Relaxed structures: TiTaNbO6

One point defect at a time was put into TiTaNbO6: Ta-on-Ti antisite; Nb-on-Ta antisite (site 1 of 2); Ta vacancy (site 2 of 2). The perfect cell has 36 atoms. Its lattice was held, and the atoms relaxed.

A neutral Ta-on-Ti antisite in TiTaNbO6 (C2/m), 36-atom cell, relaxed in PBEsol:
36
Lattice="0 -6.8766 0 -1.4262 -3.4383 -6.6201 8.9241 0 -0.004" pbc="T T T"
O 7.497 -8.398 -6.593
O 7.497 -5.356 -6.593
Ta 7.33 -3.438 -6.601
Ta 3.254 -6.877 -6.521
O 0.425 -3.438 -6.52
O 5.161 -6.877 -6.398
Nb -0.497 -6.877 -5.678
Nb 3.843 -3.438 -5.563
O 3.078 -6.877 -4.561
Ti 0.695 -3.438 -4.597
O 7.515 -3.438 -4.632
O 5.054 -8.932 -4.414
O 0.645 -8.292 -4.434
O 0.645 -5.461 -4.434
O 5.054 -4.821 -4.414
Ti 5.132 -6.877 -4.341
O 7.096 -6.877 -4.181
O 2.597 -3.438 -4.05
Ta 1.44 -6.877 -3.341
Ta 5.971 -3.438 -3.295
O 0.419 -3.438 -2.65
O 4.882 -6.877 -2.443
Ti 6.847 -6.877 -2.283
O 2.374 -5.45 -2.189
O 6.904 -4.822 -2.211
O 6.904 -2.055 -2.211
O 2.374 -1.426 -2.189
Ta 2.323 -3.438 -2.052
O -0.033 -6.877 -2.002
O 4.424 -3.438 -1.973
Nb 8.16 -3.438 -1.089
Nb 3.54 -6.877 -0.957
O 6.842 -6.877 -0.243
O 4.445 -5.349 -0.057
O 2.641 -3.438 -0.096
O 4.445 -1.527 -0.057

A neutral Nb-on-Ta antisite (site 1 of 2) in TiTaNbO6 (C2/m), 36-atom cell, relaxed in PBEsol:
{"group": "C2/m", "cell": {"a": 13.544, "b": 6.877, "c": 8.924, "beta": 102.13}, "sites": [["Nb", "2d", 0, 0.5, 0.5], ["Nb", "4i", 0.1713, 0, 0.8174], ["Nb", "4i", 0.1722, 0.5, 0.3283], ["O", "4i", 0.0586, 0, 0.6414], ["O", "4i", 0.0607, 0.5, 0.1433], ["O", "4i", 0.0988, 0.5, 0.7073], ["O", "4i", 0.099, 0, 0.2044], ["O", "4i", 0.2353, 0.5, 0.9705], ["O", "4i", 0.2374, 0, 0.4612], ["O", "8j", 0.0838, 0.2938, 0.4279], ["O", "8j", 0.0843, 0.2022, 0.9251], ["O", "8j", 0.2471, 0.2815, 0.2519], ["Ta", "2a", 0, 0, 0], ["Ta", "4i", 0.2487, 0.5, 0.7571], ["Ti", "4i", 0.0829, 0.5, 0.9308], ["Ti", "4i", 0.0871, 0, 0.4312]]}

A neutral Ta vacancy (site 2 of 2) in TiTaNbO6 (C2/m), 36-atom cell, relaxed in PBEsol:
{"group": "P-1", "cell": {"a": 6.877, "b": 7.595, "c": 8.924, "alpha": 100.8, "beta": 90.0, "gamma": 116.92}, "sites": [["Nb", "2i", 0.0736, 0.1498, 0.9159], ["Nb", "2i", 0.4501, 0.8341, 0.5776], ["O", "2i", 0.0298, 0.0488, 0.2647], ["O", "2i", 0.0369, 0.6629, 0.1673], ["O", "2i", 0.1433, 0.671, 0.6722], ["O", "2i", 0.1625, 0.3233, 0.5456], ["O", "2i", 0.1802, 0.37, 0.1219], ["O", "2i", 0.2162, 0.0001, 0.9972], ["O", "2i", 0.3138, 0.9936, 0.5063], ["O", "2i", 0.3178, 0.6289, 0.3803], ["O", "2i", 0.3513, 0.6997, 0.9546], ["O", "2i", 0.3724, 0.3344, 0.8336], ["O", "2i", 0.4712, 0.3336, 0.3246], ["O", "2i", 0.4747, 0.9618, 0.2142], ["Ta", "1d", 0.5, 0, 0], ["Ta", "2i", 0.2415, 0.4788, 0.7465], ["Ti", "2i", 0.1264, 0.3181, 0.3406], ["Ti", "2i", 0.3245, 0.6499, 0.1687]]}
